Relaxed structures: Cd3HgS2Te2

A uniaxial stress strained Cd3HgS2Te2 along [0001]. Positive strain is tensile. The atoms and the rest of the lattice relaxed, so that the only stress is the imposed one.

Cd3HgS2Te2 (P3m1), relaxed in AM05 (VASP):
{"group": "P3m1", "cell": {"a": 4.379, "c": 14.378}, "sites": [["Cd", "1a", 0, 0, 0.7631], ["Cd", "1c", "2/3", "1/3", 0.4883], ["Cd", "1c", "2/3", "1/3", 0.9865], ["Hg", "1a", 0, 0, 0.2633], ["S", "1a", 0, 0, 0.4405], ["S", "1a", 0, 0, 0.9393], ["Te", "1c", "2/3", "1/3", 0.1839], ["Te", "1c", "2/3", "1/3", 0.6851]]}

Cd3HgS2Te2 (P3m1), relaxed in N12 (VASP):
{"group": "P3m1", "cell": {"a": 4.372, "c": 14.374}, "sites": [["Cd", "1a", 0, 0, 0.7634], ["Cd", "1c", "2/3", "1/3", 0.4893], ["Cd", "1c", "2/3", "1/3", 0.9858], ["Hg", "1a", 0, 0, 0.2631], ["S", "1a", 0, 0, 0.4408], ["S", "1a", 0, 0, 0.939], ["Te", "1c", "2/3", "1/3", 0.1829], ["Te", "1c", "2/3", "1/3", 0.6857]]}

Cd3HgS2Te2 (P3m1), relaxed in r2SCAN+rVV10+SOC (our DFT code):
{"group": "P3m1", "cell": {"a": 4.364, "c": 14.353}, "sites": [["Cd", "1a", 0, 0, 0.7637], ["Cd", "1c", "2/3", "1/3", 0.4869], ["Cd", "1c", "2/3", "1/3", 0.9862], ["Hg", "1a", 0, 0, 0.264], ["S", "1a", 0, 0, 0.4407], ["S", "1a", 0, 0, 0.9401], ["Te", "1c", "2/3", "1/3", 0.1841], ["Te", "1c", "2/3", "1/3", 0.6842]]}

Cd3HgS2Te2 (P3m1), -1% uniaxial strain along [0001], relaxed in r2SCAN (our DFT code):
{"group": "P3m1", "cell": {"a": 4.411, "c": 14.282}, "sites": [["Cd", "1a", 0, 0, 0.7627], ["Cd", "1c", "2/3", "1/3", 0.4867], ["Cd", "1c", "2/3", "1/3", 0.9855], ["Hg", "1a", 0, 0, 0.2628], ["S", "1a", 0, 0, 0.442], ["S", "1a", 0, 0, 0.9404], ["Te", "1c", "2/3", "1/3", 0.1844], ["Te", "1c", "2/3", "1/3", 0.6854]]}

Cd3HgS2Te2 (P3m1), -1% uniaxial strain along [0001], relaxed in PBEsol (our DFT code):
{"group": "P3m1", "cell": {"a": 4.366, "c": 14.168}, "sites": [["Cd", "1a", 0, 0, 0.7631], ["Cd", "1c", "2/3", "1/3", 0.487], ["Cd", "1c", "2/3", "1/3", 0.985], ["Hg", "1a", 0, 0, 0.2633], ["S", "1a", 0, 0, 0.4419], ["S", "1a", 0, 0, 0.9405], ["Te", "1c", "2/3", "1/3", 0.1839], ["Te", "1c", "2/3", "1/3", 0.6853]]}

Cd3HgS2Te2 (P3m1), -1% uniaxial strain along [0001], relaxed in AM05 (VASP):
{"group": "P3m1", "cell": {"a": 4.392, "c": 14.233}, "sites": [["Cd", "1a", 0, 0, 0.7626], ["Cd", "1c", "2/3", "1/3", 0.4875], ["Cd", "1c", "2/3", "1/3", 0.9856], ["Hg", "1a", 0, 0, 0.2626], ["S", "1a", 0, 0, 0.4414], ["S", "1a", 0, 0, 0.9402], ["Te", "1c", "2/3", "1/3", 0.1844], ["Te", "1c", "2/3", "1/3", 0.6857]]}

Cd3HgS2Te2 (P3m1), -1% uniaxial strain along [0001], relaxed in N12 (VASP):
{"group": "P3m1", "cell": {"a": 4.385, "c": 14.23}, "sites": [["Cd", "1a", 0, 0, 0.7628], ["Cd", "1c", "2/3", "1/3", 0.4885], ["Cd", "1c", "2/3", "1/3", 0.985], ["Hg", "1a", 0, 0, 0.2625], ["S", "1a", 0, 0, 0.4417], ["S", "1a", 0, 0, 0.9398], ["Te", "1c", "2/3", "1/3", 0.1834], ["Te", "1c", "2/3", "1/3", 0.6862]]}

Cd3HgS2Te2 (P3m1), -1% uniaxial strain along [0001], relaxed in r2SCAN+rVV10+SOC (our DFT code):
{"group": "P3m1", "cell": {"a": 4.378, "c": 14.209}, "sites": [["Cd", "1a", 0, 0, 0.7633], ["Cd", "1c", "2/3", "1/3", 0.4861], ["Cd", "1c", "2/3", "1/3", 0.9852], ["Hg", "1a", 0, 0, 0.2632], ["S", "1a", 0, 0, 0.4416], ["S", "1a", 0, 0, 0.9411], ["Te", "1c", "2/3", "1/3", 0.1846], ["Te", "1c", "2/3", "1/3", 0.6849]]}

Cd3HgS2Te2 (P3m1), -1% uniaxial strain along [0001], relaxed in HSEsol (VASP):
{"group": "P3m1", "cell": {"a": 4.362, "c": 14.117}, "sites": [["Cd", "1a", 0, 0, 0.7626], ["Cd", "1c", "2/3", "1/3", 0.4867], ["Cd", "1c", "2/3", "1/3", 0.9861], ["Hg", "1a", 0, 0, 0.2623], ["S", "1a", 0, 0, 0.4414], ["S", "1a", 0, 0, 0.9407], ["Te", "1c", "2/3", "1/3", 0.1849], ["Te", "1c", "2/3", "1/3", 0.6853]]}

Cd3HgS2Te2 (P3m1), -1% uniaxial strain along [0001], relaxed in LDA (CP2K):
{"group": "P3m1", "cell": {"a": 4.343, "c": 14.104}, "sites": [["Cd", "1a", 0, 0, 0.7628], ["Cd", "1c", "2/3", "1/3", 0.4873], ["Cd", "1c", "2/3", "1/3", 0.9857], ["Hg", "1a", 0, 0, 0.2636], ["S", "1a", 0, 0, 0.4415], ["S", "1a", 0, 0, 0.9403], ["Te", "1c", "2/3", "1/3", 0.1838], ["Te", "1c", "2/3", "1/3", 0.685]]}

Cd3HgS2Te2 (P3m1), +1% uniaxial strain along [0001], relaxed in r2SCAN (our DFT code):
{"group": "P3m1", "cell": {"a": 4.384, "c": 14.57}, "sites": [["Cd", "1a", 0, 0, 0.7637], ["Cd", "1c", "2/3", "1/3", 0.4883], ["Cd", "1c", "2/3", "1/3", 0.9872], ["Hg", "1a", 0, 0, 0.2641], ["S", "1a", 0, 0, 0.4403], ["S", "1a", 0, 0, 0.9387], ["Te", "1c", "2/3", "1/3", 0.1834], ["Te", "1c", "2/3", "1/3", 0.6843]]}

Cd3HgS2Te2 (P3m1), +1% uniaxial strain along [0001], relaxed in PBEsol (our DFT code):
{"group": "P3m1", "cell": {"a": 4.338, "c": 14.454}, "sites": [["Cd", "1a", 0, 0, 0.7641], ["Cd", "1c", "2/3", "1/3", 0.4886], ["Cd", "1c", "2/3", "1/3", 0.9868], ["Hg", "1a", 0, 0, 0.2647], ["S", "1a", 0, 0, 0.4401], ["S", "1a", 0, 0, 0.9387], ["Te", "1c", "2/3", "1/3", 0.1829], ["Te", "1c", "2/3", "1/3", 0.6841]]}

Cd3HgS2Te2 (P3m1), +1% uniaxial strain along [0001], relaxed in AM05 (VASP):
{"group": "P3m1", "cell": {"a": 4.366, "c": 14.521}, "sites": [["Cd", "1a", 0, 0, 0.7636], ["Cd", "1c", "2/3", "1/3", 0.489], ["Cd", "1c", "2/3", "1/3", 0.9873], ["Hg", "1a", 0, 0, 0.2639], ["S", "1a", 0, 0, 0.4397], ["S", "1a", 0, 0, 0.9385], ["Te", "1c", "2/3", "1/3", 0.1835], ["Te", "1c", "2/3", "1/3", 0.6845]]}

Cd3HgS2Te2 (P3m1), +1% uniaxial strain along [0001], relaxed in N12 (VASP):
{"group": "P3m1", "cell": {"a": 4.359, "c": 14.518}, "sites": [["Cd", "1a", 0, 0, 0.7639], ["Cd", "1c", "2/3", "1/3", 0.4899], ["Cd", "1c", "2/3", "1/3", 0.9866], ["Hg", "1a", 0, 0, 0.2638], ["S", "1a", 0, 0, 0.44], ["S", "1a", 0, 0, 0.9382], ["Te", "1c", "2/3", "1/3", 0.1825], ["Te", "1c", "2/3", "1/3", 0.6851]]}

Cd3HgS2Te2 (P3m1), +1% uniaxial strain along [0001], relaxed in r2SCAN+rVV10+SOC (our DFT code):
{"group": "P3m1", "cell": {"a": 4.35, "c": 14.496}, "sites": [["Cd", "1a", 0, 0, 0.7642], ["Cd", "1c", "2/3", "1/3", 0.4878], ["Cd", "1c", "2/3", "1/3", 0.9871], ["Hg", "1a", 0, 0, 0.2647], ["S", "1a", 0, 0, 0.4398], ["S", "1a", 0, 0, 0.9392], ["Te", "1c", "2/3", "1/3", 0.1836], ["Te", "1c", "2/3", "1/3", 0.6836]]}

Cd3HgS2Te2 (P3m1), +1% uniaxial strain along [0001], relaxed in HSEsol (VASP):
{"group": "P3m1", "cell": {"a": 4.336, "c": 14.403}, "sites": [["Cd", "1a", 0, 0, 0.7636], ["Cd", "1c", "2/3", "1/3", 0.4883], ["Cd", "1c", "2/3", "1/3", 0.9878], ["Hg", "1a", 0, 0, 0.2636], ["S", "1a", 0, 0, 0.4396], ["S", "1a", 0, 0, 0.939], ["Te", "1c", "2/3", "1/3", 0.1839], ["Te", "1c", "2/3", "1/3", 0.6841]]}

Cd3HgS2Te2 (P3m1), +1% uniaxial strain along [0001], relaxed in LDA (CP2K):
{"group": "P3m1", "cell": {"a": 4.315, "c": 14.389}, "sites": [["Cd", "1a", 0, 0, 0.7637], ["Cd", "1c", "2/3", "1/3", 0.4889], ["Cd", "1c", "2/3", "1/3", 0.9874], ["Hg", "1a", 0, 0, 0.2649], ["S", "1a", 0, 0, 0.4398], ["S", "1a", 0, 0, 0.9386], ["Te", "1c", "2/3", "1/3", 0.1829], ["Te", "1c", "2/3", "1/3", 0.6838]]}

Cd3HgS2Te2 (P3m1), +2% uniaxial strain along [0001], relaxed in r2SCAN (our DFT code):
{"group": "P3m1", "cell": {"a": 4.371, "c": 14.715}, "sites": [["Cd", "1a", 0, 0, 0.7642], ["Cd", "1c", "2/3", "1/3", 0.489], ["Cd", "1c", "2/3", "1/3", 0.9879], ["Hg", "1a", 0, 0, 0.2648], ["S", "1a", 0, 0, 0.4395], ["S", "1a", 0, 0, 0.9379], ["Te", "1c", "2/3", "1/3", 0.1829], ["Te", "1c", "2/3", "1/3", 0.6837]]}

Cd3HgS2Te2 (P3m1), +2% uniaxial strain along [0001], relaxed in PBEsol (our DFT code):
{"group": "P3m1", "cell": {"a": 4.325, "c": 14.597}, "sites": [["Cd", "1a", 0, 0, 0.7645], ["Cd", "1c", "2/3", "1/3", 0.4893], ["Cd", "1c", "2/3", "1/3", 0.9876], ["Hg", "1a", 0, 0, 0.2653], ["S", "1a", 0, 0, 0.4393], ["S", "1a", 0, 0, 0.9379], ["Te", "1c", "2/3", "1/3", 0.1825], ["Te", "1c", "2/3", "1/3", 0.6835]]}

Cd3HgS2Te2 (P3m1), +2% uniaxial strain along [0001], relaxed in AM05 (VASP):
{"group": "P3m1", "cell": {"a": 4.353, "c": 14.665}, "sites": [["Cd", "1a", 0, 0, 0.764], ["Cd", "1c", "2/3", "1/3", 0.4896], ["Cd", "1c", "2/3", "1/3", 0.988], ["Hg", "1a", 0, 0, 0.2646], ["S", "1a", 0, 0, 0.439], ["S", "1a", 0, 0, 0.9377], ["Te", "1c", "2/3", "1/3", 0.1831], ["Te", "1c", "2/3", "1/3", 0.684]]}

Cd3HgS2Te2 (P3m1), +2% uniaxial strain along [0001], relaxed in N12 (VASP):
{"group": "P3m1", "cell": {"a": 4.347, "c": 14.661}, "sites": [["Cd", "1a", 0, 0, 0.7644], ["Cd", "1c", "2/3", "1/3", 0.4904], ["Cd", "1c", "2/3", "1/3", 0.9873], ["Hg", "1a", 0, 0, 0.2644], ["S", "1a", 0, 0, 0.4393], ["S", "1a", 0, 0, 0.9376], ["Te", "1c", "2/3", "1/3", 0.1821], ["Te", "1c", "2/3", "1/3", 0.6846]]}

Cd3HgS2Te2 (P3m1), +2% uniaxial strain along [0001], relaxed in r2SCAN+rVV10+SOC (our DFT code):
{"group": "P3m1", "cell": {"a": 4.336, "c": 14.64}, "sites": [["Cd", "1a", 0, 0, 0.7647], ["Cd", "1c", "2/3", "1/3", 0.4885], ["Cd", "1c", "2/3", "1/3", 0.988], ["Hg", "1a", 0, 0, 0.2654], ["S", "1a", 0, 0, 0.439], ["S", "1a", 0, 0, 0.9383], ["Te", "1c", "2/3", "1/3", 0.1831], ["Te", "1c", "2/3", "1/3", 0.683]]}

Cd3HgS2Te2 (P3m1), +2% uniaxial strain along [0001], relaxed in HSEsol (VASP):
{"group": "P3m1", "cell": {"a": 4.323, "c": 14.545}, "sites": [["Cd", "1a", 0, 0, 0.7641], ["Cd", "1c", "2/3", "1/3", 0.489], ["Cd", "1c", "2/3", "1/3", 0.9886], ["Hg", "1a", 0, 0, 0.2642], ["S", "1a", 0, 0, 0.4388], ["S", "1a", 0, 0, 0.9382], ["Te", "1c", "2/3", "1/3", 0.1835], ["Te", "1c", "2/3", "1/3", 0.6836]]}

Cd3HgS2Te2 (P3m1), +2% uniaxial strain along [0001], relaxed in LDA (CP2K):
{"group": "P3m1", "cell": {"a": 4.302, "c": 14.532}, "sites": [["Cd", "1a", 0, 0, 0.7642], ["Cd", "1c", "2/3", "1/3", 0.4896], ["Cd", "1c", "2/3", "1/3", 0.9882], ["Hg", "1a", 0, 0, 0.2656], ["S", "1a", 0, 0, 0.439], ["S", "1a", 0, 0, 0.9377], ["Te", "1c", "2/3", "1/3", 0.1825], ["Te", "1c", "2/3", "1/3", 0.6833]]}

Cd3HgS2Te2 (P3m1), +2% uniaxial strain along [0001], other dimensions held, relaxed in r2SCAN (our DFT code):
{"group": "P3m1", "cell": {"a": 4.397, "c": 14.715}, "sites": [["Cd", "1a", 0, 0, 0.7638], ["Cd", "1c", "2/3", "1/3", 0.4888], ["Cd", "1c", "2/3", "1/3", 0.9877], ["Hg", "1a", 0, 0, 0.2643], ["S", "1a", 0, 0, 0.4397], ["S", "1a", 0, 0, 0.9381], ["Te", "1c", "2/3", "1/3", 0.1834], ["Te", "1c", "2/3", "1/3", 0.6842]]}

Cd3HgS2Te2 (P3m1), +2% uniaxial strain along [0001], other dimensions held, relaxed in PBEsol (our DFT code):
{"group": "P3m1", "cell": {"a": 4.352, "c": 14.597}, "sites": [["Cd", "1a", 0, 0, 0.7641], ["Cd", "1c", "2/3", "1/3", 0.4891], ["Cd", "1c", "2/3", "1/3", 0.9874], ["Hg", "1a", 0, 0, 0.2648], ["S", "1a", 0, 0, 0.4395], ["S", "1a", 0, 0, 0.9381], ["Te", "1c", "2/3", "1/3", 0.183], ["Te", "1c", "2/3", "1/3", 0.684]]}

Cd3HgS2Te2 (P3m1), +2% uniaxial strain along [0001], other dimensions held, relaxed in AM05 (VASP):
{"group": "P3m1", "cell": {"a": 4.379, "c": 14.665}, "sites": [["Cd", "1a", 0, 0, 0.7637], ["Cd", "1c", "2/3", "1/3", 0.4895], ["Cd", "1c", "2/3", "1/3", 0.9878], ["Hg", "1a", 0, 0, 0.2641], ["S", "1a", 0, 0, 0.4391], ["S", "1a", 0, 0, 0.9379], ["Te", "1c", "2/3", "1/3", 0.1835], ["Te", "1c", "2/3", "1/3", 0.6845]]}

Cd3HgS2Te2 (P3m1), +2% uniaxial strain along [0001], other dimensions held, relaxed in N12 (VASP):
{"group": "P3m1", "cell": {"a": 4.372, "c": 14.661}, "sites": [["Cd", "1a", 0, 0, 0.7641], ["Cd", "1c", "2/3", "1/3", 0.4903], ["Cd", "1c", "2/3", "1/3", 0.9871], ["Hg", "1a", 0, 0, 0.2638], ["S", "1a", 0, 0, 0.4393], ["S", "1a", 0, 0, 0.9378], ["Te", "1c", "2/3", "1/3", 0.1825], ["Te", "1c", "2/3", "1/3", 0.6851]]}

Cd3HgS2Te2 (P3m1), +2% uniaxial strain along [0001], other dimensions held, relaxed in r2SCAN+rVV10+SOC (our DFT code):
{"group": "P3m1", "cell": {"a": 4.364, "c": 14.64}, "sites": [["Cd", "1a", 0, 0, 0.7643], ["Cd", "1c", "2/3", "1/3", 0.4883], ["Cd", "1c", "2/3", "1/3", 0.9877], ["Hg", "1a", 0, 0, 0.2648], ["S", "1a", 0, 0, 0.4392], ["S", "1a", 0, 0, 0.9386], ["Te", "1c", "2/3", "1/3", 0.1836], ["Te", "1c", "2/3", "1/3", 0.6835]]}

Cd3HgS2Te2 (P3m1), +2% uniaxial strain along [0001], other dimensions held, relaxed in HSEsol (VASP):
{"group": "P3m1", "cell": {"a": 4.349, "c": 14.545}, "sites": [["Cd", "1a", 0, 0, 0.7638], ["Cd", "1c", "2/3", "1/3", 0.4888], ["Cd", "1c", "2/3", "1/3", 0.9884], ["Hg", "1a", 0, 0, 0.2637], ["S", "1a", 0, 0, 0.439], ["S", "1a", 0, 0, 0.9384], ["Te", "1c", "2/3", "1/3", 0.1839], ["Te", "1c", "2/3", "1/3", 0.6841]]}

Cd3HgS2Te2 (P3m1), +2% uniaxial strain along [0001], other dimensions held, relaxed in LDA (CP2K):
{"group": "P3m1", "cell": {"a": 4.329, "c": 14.532}, "sites": [["Cd", "1a", 0, 0, 0.7638], ["Cd", "1c", "2/3", "1/3", 0.4894], ["Cd", "1c", "2/3", "1/3", 0.9879], ["Hg", "1a", 0, 0, 0.265], ["S", "1a", 0, 0, 0.4391], ["S", "1a", 0, 0, 0.9379], ["Te", "1c", "2/3", "1/3", 0.183], ["Te", "1c", "2/3", "1/3", 0.6838]]}
